Relaxed structures: Y2Pt3AlGe4

In Y2Pt3AlGe4, one Ge atom in 16 (site 3 of 3) was replaced by Si, In or Pb. All runs used one cell of 40 atoms, in which the atoms and the lattice relaxed.

Y2Pt3AlGe4 (P-4m2), relaxed in r2SCAN:
{"group": "P-4m2", "cell": {"a": 4.052, "c": 11.14}, "sites": [["Al", "1b", 0.5, 0.5, 0], ["Ge", "1c", 0.5, 0.5, 0.5], ["Ge", "1d", 0, 0, 0.5], ["Ge", "2g", 0, 0.5, 0.8563], ["Pt", "1a", 0, 0, 0], ["Pt", "2g", 0, 0.5, 0.6382], ["Y", "2g", 0, 0.5, 0.2435]]}

Y2Pt3AlGe4 (P-4m2), relaxed in PBEsol:
{"group": "P-4m2", "cell": {"a": 4.022, "c": 11.13}, "sites": [["Al", "1b", 0.5, 0.5, 0], ["Ge", "1c", 0.5, 0.5, 0.5], ["Ge", "1d", 0, 0, 0.5], ["Ge", "2g", 0, 0.5, 0.856], ["Pt", "1a", 0, 0, 0], ["Pt", "2g", 0, 0.5, 0.639], ["Y", "2g", 0, 0.5, 0.2424]]}

Y2Pt3AlGe4 (P-4m2), relaxed in HSE06:
{"group": "P-4m2", "cell": {"a": 4.04, "c": 11.158}, "sites": [["Al", "1b", 0.5, 0.5, 0], ["Ge", "1c", 0.5, 0.5, 0.5], ["Ge", "1d", 0, 0, 0.5], ["Ge", "2g", 0, 0.5, 0.8562], ["Pt", "1a", 0, 0, 0], ["Pt", "2g", 0, 0.5, 0.6386], ["Y", "2g", 0, 0.5, 0.243]]}

Y2Pt3AlGe4 (P-4m2), relaxed in HSE12:
{"group": "P-4m2", "cell": {"a": 4.033, "c": 11.145}, "sites": [["Al", "1b", 0.5, 0.5, 0], ["Ge", "1c", 0.5, 0.5, 0.5], ["Ge", "1d", 0, 0, 0.5], ["Ge", "2g", 0, 0.5, 0.8562], ["Pt", "1a", 0, 0, 0], ["Pt", "2g", 0, 0.5, 0.6385], ["Y", "2g", 0, 0.5, 0.243]]}

Si substituting for Ge (site 3 of 3) in Y2Pt3AlGe4 (P-4m2), 1 in 16, relaxed in r2SCAN:
40
Lattice="0 8.0944 0 -8.1067 0 0 4.0533 4.0472 11.1149" pbc="T T T"
Pt 0 0.022 0.001
Pt 0 4.025 0.001
Ge -6.071 4.046 1.59
Ge -2.036 4.046 1.59
Ge -6.071 8.096 1.59
Ge -2.036 8.096 1.59
Y -4.053 2.024 2.714
Y 0 2.024 2.703
Y -4.053 6.071 2.714
Y 0 6.071 2.691
Pt -6.085 4.042 4.02
Pt -2.021 4.042 4.02
Pt -6.085 8.099 4.02
Pt -2.021 8.099 4.02
Ge -4.053 4.041 5.552
Ge 0 4.037 5.574
Ge -2.018 6.071 5.555
Ge 2.018 6.071 5.555
Ge -4.053 8.101 5.552
Ge 0 8.105 5.574
Ge -2.011 10.118 5.576
Ge 2.011 10.118 5.576
Pt -4.053 6.071 7.072
Pt 0 6.071 7.107
Pt -4.053 10.118 7.096
Pt 0 10.118 7.184
Y -2.018 4.037 8.416
Y 2.018 4.037 8.416
Y -2.018 8.104 8.416
Y 2.018 8.104 8.416
Ge -4.053 6.071 9.49
Ge 0 6.071 9.547
Ge -4.053 10.118 9.531
Si 0 10.118 9.519
Al -2.058 6.071 11.111
Al 2.058 6.071 11.111
Pt 0 8.193 11.06
Al -1.999 10.118 11.098
Al 1.999 10.118 11.098
Pt 0 12.043 11.06

Si substituting for Ge (site 3 of 3) in Y2Pt3AlGe4 (P-4m2), 1 in 16, relaxed in PBEsol:
40
Lattice="0 8.0328 0 -8.0452 0 0 4.0226 4.0164 11.1069" pbc="T T T"
Pt 0 0.014 0.001
Pt 0 4.003 0.001
Ge -6.025 4.016 1.592
Ge -2.02 4.016 1.592
Ge -6.025 8.033 1.592
Ge -2.02 8.033 1.592
Y -4.023 2.008 2.695
Y 0 2.008 2.687
Y -4.023 6.025 2.699
Y 0 6.025 2.68
Pt -6.04 4.011 4.008
Pt -2.005 4.011 4.008
Pt -6.04 8.038 4.008
Pt -2.005 8.038 4.008
Ge -4.023 4.012 5.547
Ge -4.023 8.038 5.547
Ge 0 4.004 5.571
Ge -2.005 6.025 5.55
Ge 2.005 6.025 5.55
Ge 0 8.045 5.571
Ge -1.995 10.041 5.573
Ge 1.995 10.041 5.573
Pt -4.023 6.025 7.08
Pt 0 6.025 7.106
Pt -4.023 10.041 7.097
Pt 0 10.041 7.187
Y -2.004 4.007 8.422
Y 2.004 4.007 8.422
Y -2.004 8.042 8.422
Y 2.004 8.042 8.422
Ge -4.023 6.025 9.488
Ge 0 6.025 9.529
Ge -4.023 10.041 9.515
Si 0 10.041 9.515
Al -2.032 6.025 11.103
Al 2.032 6.025 11.103
Pt 0 8.115 11.057
Al -1.992 10.041 11.09
Al 1.992 10.041 11.09
Pt 0 11.968 11.057

Si substituting for Ge (site 3 of 3) in Y2Pt3AlGe4 (P-4m2), 1 in 16, relaxed in HSE06:
40
Lattice="0 8.069 0 -8.0778 0 0 4.0389 4.0345 11.129" pbc="T T T"
Pt 0 0.021 0.001
Pt 0 4.014 0.001
Ge -6.051 4.034 1.592
Ge -2.027 4.034 1.592
Ge -6.051 8.069 1.592
Ge -2.027 8.069 1.592
Y -4.039 2.017 2.709
Y 0 2.017 2.702
Y -4.039 6.052 2.714
Y 0 6.052 2.693
Pt -6.063 4.029 4.022
Pt -2.015 4.029 4.022
Pt -6.063 8.074 4.022
Pt -2.015 8.074 4.022
Ge -4.039 4.029 5.561
Ge 0 4.024 5.58
Ge -2.013 6.052 5.562
Ge 2.013 6.052 5.562
Ge -4.039 8.074 5.561
Ge 0 8.08 5.58
Ge -2.005 10.086 5.582
Ge 2.005 10.086 5.582
Pt -4.039 6.052 7.088
Pt 0 6.052 7.115
Pt -4.039 10.086 7.108
Pt 0 10.086 7.19
Y -2.011 4.025 8.431
Y 2.011 4.025 8.431
Y -2.011 8.079 8.431
Y 2.011 8.079 8.431
Ge -4.039 6.052 9.506
Ge -4.039 10.086 9.541
Si 0 10.086 9.528
Ge 0 6.052 9.553
Al -2.044 6.052 11.126
Al 2.044 6.052 11.126
Pt 0 8.158 11.079
Al -1.992 10.086 11.111
Al 1.992 10.086 11.111
Pt 0 12.014 11.079

In substituting for Ge (site 3 of 3) in Y2Pt3AlGe4 (P-4m2), 1 in 16, relaxed in r2SCAN:
40
Lattice="0 8.164 0 -8.2194 0 0 4.1097 4.082 11.0736" pbc="T T T"
Al -6.129 2.041 0.004
Al -2.09 2.041 0.004
Pt 0 4.122 0.007
Al -6.351 6.123 0.035
Al -1.869 6.123 0.035
Pt 0 8.124 0.007
Pt -4.11 0.206 0.095
Pt -4.11 3.876 0.095
Ge -6.175 4.078 1.606
Ge -2.044 4.078 1.606
Ge -6.175 8.168 1.606
Ge -2.044 8.168 1.606
Y -4.11 6.123 2.607
Y 0 2.041 2.742
Y 0 6.123 2.743
Y -4.11 2.041 2.767
Pt -6.159 4.096 4.035
Pt -2.061 4.096 4.035
Pt -6.159 8.15 4.035
Pt -2.061 8.15 4.035
Ge -6.156 2.041 5.519
Ge -2.063 2.041 5.519
Ge -4.11 4.105 5.52
Ge 0 4.096 5.511
Ge -6.151 6.123 5.55
Ge -2.069 6.123 5.55
Ge -4.11 8.141 5.52
Ge 0 8.15 5.511
Pt 0 6.123 7.018
Pt -4.11 10.205 6.988
Pt 0 10.205 6.95
Pt -4.11 6.123 7.079
Y -2.081 4.105 8.326
Y 2.081 4.105 8.326
Y -2.081 8.141 8.326
Y 2.081 8.141 8.326
Ge 0 6.123 9.426
Ge -4.11 10.205 9.395
Ge -4.11 6.123 9.523
In 0 10.205 9.589

In substituting for Ge (site 3 of 3) in Y2Pt3AlGe4 (P-4m2), 1 in 16, relaxed in PBEsol:
40
Lattice="0 8.0663 0 -8.1342 0 0 4.0671 4.0331 11.1275" pbc="T T T"
Al -6.082 2.017 0.001
Al -2.052 2.017 0.001
Pt 0 4.051 0.009
Al -6.242 6.05 0.035
Al -1.892 6.05 0.035
Pt 0 8.049 0.009
Pt -4.067 0.172 0.095
Pt -4.067 3.861 0.095
Ge -6.111 4.028 1.619
Ge -2.023 4.028 1.619
Ge -6.111 8.071 1.619
Ge -2.023 8.071 1.619
Y -4.067 6.05 2.63
Y 0 2.017 2.735
Y 0 6.05 2.724
Y -4.067 2.017 2.758
Pt -6.094 4.048 4.034
Pt -2.041 4.048 4.034
Pt -6.094 8.051 4.034
Pt -2.041 8.051 4.034
Ge -6.088 2.017 5.547
Ge -2.046 2.017 5.547
Ge -4.067 4.047 5.548
Ge 0 4.051 5.532
Ge 0 8.048 5.532
Ge -4.067 8.053 5.548
Ge -2.04 6.05 5.58
Ge 2.04 6.05 5.58
Pt 0 10.083 6.995
Pt -4.067 6.05 7.118
Pt 0 6.05 7.086
Pt -4.067 10.083 7.064
Y -2.059 4.056 8.382
Y 2.059 4.056 8.382
Y -2.059 8.043 8.382
Y 2.059 8.043 8.382
Ge -4.067 6.05 9.547
Ge 0 6.05 9.487
Ge -4.067 10.083 9.467
In 0 10.083 9.6

In substituting for Ge (site 3 of 3) in Y2Pt3AlGe4 (P-4m2), 1 in 16, relaxed in HSE06:
40
Lattice="0 8.0782 0 -8.1515 0 0 4.0758 4.0391 11.205" pbc="T T T"
Al -6.097 2.02 0
Al -2.055 2.02 0
Pt 0 4.056 0.01
Al -6.26 6.059 0.038
Al -1.891 6.059 0.038
Pt 0 8.062 0.01
Pt -4.076 0.18 0.094
Pt -4.076 3.859 0.094
Ge -6.122 4.034 1.628
Ge -2.03 4.034 1.628
Ge -6.122 8.083 1.628
Ge -2.03 8.083 1.628
Y 0 2.02 2.745
Y -4.076 6.059 2.651
Y 0 6.059 2.742
Y -4.076 2.02 2.777
Pt -6.107 4.053 4.057
Pt -2.044 4.053 4.057
Pt -6.107 8.065 4.057
Pt -2.044 8.065 4.057
Ge -6.102 2.02 5.589
Ge -2.049 2.02 5.589
Ge -4.076 4.048 5.588
Ge 0 4.055 5.572
Ge -2.04 6.059 5.615
Ge 2.04 6.059 5.615
Ge -4.076 8.07 5.588
Ge 0 8.063 5.572
Pt 0 6.059 7.14
Pt -4.076 10.098 7.125
Pt 0 10.098 7.052
Pt -4.076 6.059 7.162
Y -2.062 4.06 8.439
Y 2.062 4.06 8.439
Y -2.062 8.057 8.439
Y 2.062 8.057 8.439
Ge -4.076 10.098 9.539
Ge -4.076 6.059 9.61
Ge 0 6.059 9.554
In 0 10.098 9.672

Pb substituting for Ge (site 3 of 3) in Y2Pt3AlGe4 (P-4m2), 1 in 16, relaxed in r2SCAN:
40
Lattice="0 8.2125 0 -8.2178 0 0 4.1089 4.1062 11.0806" pbc="T T T"
Al -6.127 2.053 0.003
Al -2.091 2.053 0.003
Pt -4.109 0.279 0.129
Pt -4.109 3.827 0.129
Al -6.434 6.159 0.078
Al -1.784 6.159 0.078
Ge -6.179 4.099 1.614
Ge -2.038 4.099 1.614
Ge -6.179 8.22 1.614
Ge -2.038 8.22 1.614
Y -4.109 6.159 2.614
Y -4.109 2.053 2.769
Y 0 2.053 2.752
Y 0 6.159 2.79
Pt -6.159 4.123 4.043
Pt -2.059 4.123 4.043
Pt -6.159 8.196 4.043
Pt -2.059 8.196 4.043
Ge -6.152 2.053 5.502
Ge -2.066 2.053 5.502
Ge -4.109 4.136 5.522
Ge 0 4.123 5.52
Ge -6.145 6.159 5.542
Ge -2.072 6.159 5.542
Ge -4.109 8.183 5.522
Ge 0 8.196 5.52
Pt 0 10.266 6.921
Pt 0 6.159 7.008
Pt -4.109 10.266 6.965
Pt -4.109 6.159 7.085
Y -2.092 4.149 8.309
Y 2.092 4.149 8.309
Y -2.092 8.17 8.309
Y 2.092 8.17 8.309
Ge 0 6.159 9.413
Ge -4.109 10.266 9.364
Ge -4.109 6.159 9.537
Pb 0 10.266 9.629
Pt -4.109 8.272 11.073
Pt -4.109 12.259 11.073

Pb substituting for Ge (site 3 of 3) in Y2Pt3AlGe4 (P-4m2), 1 in 16, relaxed in PBEsol:
40
Lattice="0 8.1365 0 -8.147 0 0 4.0735 4.0682 11.0932" pbc="T T T"
Al -6.088 2.034 0.001
Al -2.059 2.034 0.001
Pt -4.073 0.245 0.125
Pt -4.073 3.823 0.125
Al -6.344 6.102 0.079
Al -1.803 6.102 0.079
Ge -6.127 4.058 1.619
Ge -2.02 4.058 1.619
Ge -6.127 8.147 1.619
Ge -2.02 8.147 1.619
Y -4.073 6.102 2.621
Y 0 2.034 2.745
Y -4.073 2.034 2.755
Y 0 6.102 2.765
Pt -6.104 4.087 4.033
Pt -2.043 4.087 4.033
Pt -6.104 8.118 4.033
Pt -2.043 8.118 4.033
Ge -6.094 2.034 5.506
Ge -2.053 2.034 5.506
Ge -4.073 4.092 5.532
Ge 0 4.091 5.52
Ge -4.073 8.113 5.532
Ge 0 8.113 5.52
Ge -6.097 6.102 5.553
Ge -2.05 6.102 5.553
Pt 0 10.171 6.929
Pt 0 6.102 7.042
Pt -4.073 10.171 7.003
Pt -4.073 6.102 7.097
Y -2.076 4.111 8.334
Y 2.076 4.111 8.334
Y -2.076 8.094 8.334
Y 2.076 8.094 8.334
Ge 0 6.102 9.438
Ge -4.073 10.171 9.395
Ge -4.073 6.102 9.532
Pb 0 10.171 9.607
Pt -4.073 8.174 11.086
Pt -4.073 12.167 11.086

Pb substituting for Ge (site 3 of 3) in Y2Pt3AlGe4 (P-4m2), 1 in 16, relaxed in HSE06:
40
Lattice="0 8.1434 0 -8.1567 0 0 4.0783 4.0717 11.1781" pbc="T T T"
Al -6.092 2.036 0.003
Al -2.065 2.036 0.003
Pt -4.078 0.242 0.12
Pt -4.078 3.83 0.12
Al -6.342 6.108 0.077
Al -1.815 6.108 0.077
Ge -6.132 4.063 1.628
Ge -2.024 4.063 1.628
Ge -6.132 8.152 1.628
Ge -2.024 8.152 1.628
Y -4.078 6.108 2.65
Y -4.078 2.036 2.766
Y 0 2.036 2.759
Y 0 6.108 2.78
Pt -6.112 4.088 4.057
Pt -2.045 4.088 4.057
Pt -6.112 8.128 4.057
Pt -2.045 8.128 4.057
Ge -6.102 2.036 5.554
Ge -2.055 2.036 5.554
Ge -4.078 4.091 5.574
Ge 0 4.092 5.563
Ge -6.108 6.108 5.592
Ge -2.049 6.108 5.592
Ge -4.078 8.124 5.574
Ge 0 8.124 5.563
Pt 0 10.179 6.993
Pt 0 6.108 7.104
Pt -4.078 10.179 7.073
Pt -4.078 6.108 7.151
Y -2.077 4.113 8.402
Y 2.077 4.113 8.402
Y -2.077 8.102 8.402
Y 2.077 8.102 8.402
Ge 0 6.108 9.514
Ge -4.078 10.179 9.478
Ge -4.078 6.108 9.607
Pb 0 10.179 9.675
Pt -4.078 8.189 11.171
Pt -4.078 12.17 11.171

Pb substituting for Ge (site 3 of 3) in Y2Pt3AlGe4 (P-4m2), 1 in 16, relaxed in HSE12:
40
Lattice="0 8.127 0 -8.1332 0 0 4.0666 4.0635 11.1774" pbc="T T T"
Al -6.074 2.032 0.004
Al -2.059 2.032 0.004
Pt -4.067 0.232 0.114
Pt -4.067 3.832 0.114
Al -6.313 6.095 0.077
Al -1.821 6.095 0.077
Ge -6.114 4.054 1.628
Ge -2.019 4.054 1.628
Ge -6.114 8.136 1.628
Ge -2.019 8.136 1.628
Y -4.067 6.095 2.652
Y -4.067 2.032 2.758
Y 0 2.032 2.757
Y 0 6.095 2.773
Pt -6.094 4.079 4.056
Pt -2.04 4.079 4.056
Pt -6.094 8.111 4.056
Pt -2.04 8.111 4.056
Ge -6.082 2.032 5.553
Ge -2.051 2.032 5.553
Ge -4.067 4.08 5.577
Ge 0 4.084 5.562
Ge -6.091 6.095 5.591
Ge -2.042 6.095 5.591
Ge -4.067 8.111 5.577
Ge 0 8.107 5.562
Pt 0 10.159 6.989
Pt 0 6.095 7.106
Pt -4.067 10.159 7.082
Pt -4.067 6.095 7.151
Y -2.071 4.105 8.405
Y 2.071 4.105 8.405
Y -2.071 8.086 8.405
Y 2.071 8.086 8.405
Ge 0 6.095 9.516
Ge -4.067 10.159 9.486
Ge -4.067 6.095 9.606
Pb 0 10.159 9.664
Pt -4.067 8.173 11.171
Pt -4.067 12.145 11.171
